Monoclinic WReTe4 from first principles

The starting structure is that of WTe2 (Pmn2_1), with 1/2 of the W replaced by Re in one ordered arrangement.

GPAW relaxed the cell in PBE+D3(BJ), with GPAW's PBE PAW data sets, plane waves to 500 eV, Gaussian smearing of 0.1 eV, D3(BJ) dispersion. That geometry also served for r2SCAN+rVV10 (VASP).

Computing times, on virtual CPUs of a shared server
Method | k-points | One run
PBE+D3(BJ) (GPAW) | 5×9×2 | 2.1 min on 6 CPUs
r2SCAN+rVV10 (VASP) | 5×9×2 | not given
One run is the wall time to compute the 12-atom cell from scratch, at fixed geometry with those k-points, plus any analysis of its bands, orbitals and charges, which differs between methods.

A machine-learned potential finds that this structure, once disturbed, distorts and gains at least 33 meV per atom. The relaxed crystal lies within 0.1 Å of the higher symmetry Pmc21. In a test of crystals so near a higher symmetry, about one in twenty had stopped over 1 meV per atom short of its minimum. The density of states is a broadened average over interpolated bands, and can be 20% or more from the value at the Fermi level itself.

The crystal is monoclinic (Pm). Its primitive cell in fractional coordinates:
a, b, c = 6.25, 3.424, 13.743 Å; α, β, γ = 90°, 89.88°, 90°
Te 0.8207 0.5 0.9005
Te 0.1741 0 0.4021
Te 0.6749 0.5 0.3585
Te 0.3297 0 0.8579
Te 0.8215 0 0.6572
Te 0.1805 0.5 0.1566
Te 0.6801 0 0.113
Te 0.3126 0.5 0.6147
W 0.0705 0 0.0127
W 0.5635 0 0.5024
Re 0.9325 0.5 0.5133
Re 0.4396 0.5 0.0018

Property | PBE+D3(BJ) | r2SCAN+rVV10
Formation energy (eV/atom) | −0.040 | n/a
Volume per atom (Å³) | 24.51 | n/a
Density of states within 0.4 eV of E_F (states/eV per atom) | 0.40 | 0.36

It has no band gap in PBE+D3(BJ), and the states at the Fermi level are mainly Re d, Te p and W d. Local-orbital optB88-vdW in the program CP2K disagrees on the volume per atom, giving 27.27 Å³.